Relaxed structures: NaBeAs

One point defect at a time was put into NaBeAs: As vacancy; As interstitial. The perfect cell has 54 atoms. Its lattice was held, and the atoms relaxed.

A neutral As vacancy in NaBeAs (P63/mmc), 54-atom cell, spin-polarized, relaxed in r2SCAN:
{"group": "R3m", "cell": {"a": 11.442, "c": 26.665}, "sites": [["As", "3a", 0, 0, 0.3058], ["As", "3a", 0, 0, 0.6386], ["As", "9b", 0.2221, 0.4443, 0.8062], ["As", "9b", 0.2221, 0.4443, 0.471], ["As", "9b", 0.2222, 0.1111, 0.4728], ["As", "18c", 0.0014, 0.331, 0.9722], ["Be", "3a", 0, 0, 0.1387], ["Be", "3a", 0, 0, 0.4728], ["Be", "3a", 0, 0, 0.8051], ["Be", "9b", 0.2177, 0.1089, 0.9722], ["Be", "9b", 0.2214, 0.1107, 0.3056], ["Be", "9b", 0.2219, 0.1109, 0.6389], ["Be", "18c", 0.0001, 0.3333, 0.4722], ["Na", "9b", 0.1084, 0.5542, 0.222], ["Na", "9b", 0.1086, 0.5543, 0.3889], ["Na", "9b", 0.1104, 0.2208, 0.888], ["Na", "9b", 0.1104, 0.2209, 0.3894], ["Na", "9b", 0.1106, 0.2212, 0.2219], ["Na", "9b", 0.1107, 0.2214, 0.0564]]}

A neutral As vacancy in NaBeAs (P63/mmc), 54-atom cell, spin-polarized, relaxed in PBEsol:
{"group": "R3m", "cell": {"a": 11.41, "c": 26.567}, "sites": [["As", "3a", 0, 0, 0.3058], ["As", "3a", 0, 0, 0.6386], ["As", "9b", 0.2221, 0.4442, 0.8059], ["As", "9b", 0.2221, 0.4443, 0.4713], ["As", "9b", 0.2222, 0.1111, 0.4727], ["As", "18c", 0.0013, 0.3308, 0.9722], ["Be", "3a", 0, 0, 0.1384], ["Be", "3a", 0, 0, 0.4728], ["Be", "3a", 0, 0, 0.8054], ["Be", "9b", 0.2171, 0.1086, 0.9723], ["Be", "9b", 0.2214, 0.1107, 0.3055], ["Be", "9b", 0.222, 0.111, 0.6389], ["Be", "18c", 0, 0.3334, 0.1389], ["Na", "9b", 0.109, 0.5545, 0.222], ["Na", "9b", 0.1092, 0.5546, 0.3889], ["Na", "9b", 0.1103, 0.2207, 0.8882], ["Na", "9b", 0.1104, 0.2209, 0.3894], ["Na", "9b", 0.1106, 0.2212, 0.2218], ["Na", "9b", 0.1106, 0.2213, 0.0563]]}

A neutral As interstitial in NaBeAs (P63/mmc), 54-atom cell, relaxed in r2SCAN:
{"group": "R3m", "cell": {"a": 11.442, "c": 26.665}, "sites": [["As", "3a", 0, 0, 0.0187], ["As", "3a", 0, 0, 0.3075], ["As", "3a", 0, 0, 0.6399], ["As", "3a", 0, 0, 0.9288], ["As", "9b", 0.221, 0.1105, 0.4758], ["As", "9b", 0.222, 0.4439, 0.4718], ["As", "9b", 0.222, 0.111, 0.1402], ["As", "18c", 0.001, 0.3323, 0.9738], ["Be", "3a", 0, 0, 0.1375], ["Be", "3a", 0, 0, 0.4756], ["Be", "3a", 0, 0, 0.8077], ["Be", "9b", 0.2044, 0.1022, 0.9738], ["Be", "9b", 0.2213, 0.1106, 0.3071], ["Be", "9b", 0.2216, 0.4432, 0.307], ["Be", "18c", 0.0008, 0.3334, 0.4737], ["Na", "9b", 0.0813, 0.5406, 0.727], ["Na", "9b", 0.0827, 0.5414, 0.5537], ["Na", "9b", 0.1042, 0.5521, 0.2254], ["Na", "9b", 0.107, 0.5535, 0.389], ["Na", "9b", 0.1101, 0.5551, 0.0568], ["Na", "9b", 0.1109, 0.2219, 0.2241]]}

A neutral As interstitial in NaBeAs (P63/mmc), 54-atom cell, relaxed in PBEsol:
{"group": "R3m", "cell": {"a": 11.41, "c": 26.567}, "sites": [["As", "3a", 0, 0, 0.0194], ["As", "3a", 0, 0, 0.3074], ["As", "3a", 0, 0, 0.6399], ["As", "3a", 0, 0, 0.9283], ["As", "9b", 0.2209, 0.1105, 0.4759], ["As", "9b", 0.222, 0.111, 0.1392], ["As", "9b", 0.222, 0.4441, 0.4727], ["As", "18c", 0.0008, 0.3319, 0.9738], ["Be", "3a", 0, 0, 0.1354], ["Be", "3a", 0, 0, 0.4758], ["Be", "3a", 0, 0, 0.8095], ["Be", "9b", 0.2036, 0.1018, 0.9739], ["Be", "9b", 0.2213, 0.1106, 0.307], ["Be", "9b", 0.2215, 0.4431, 0.3069], ["Be", "18c", 0.0007, 0.3334, 0.4737], ["Na", "9b", 0.0792, 0.5396, 0.7267], ["Na", "9b", 0.0808, 0.5404, 0.5539], ["Na", "9b", 0.1041, 0.552, 0.2254], ["Na", "9b", 0.1082, 0.5541, 0.3893], ["Na", "9b", 0.11, 0.555, 0.0569], ["Na", "9b", 0.1106, 0.2213, 0.2238]]}
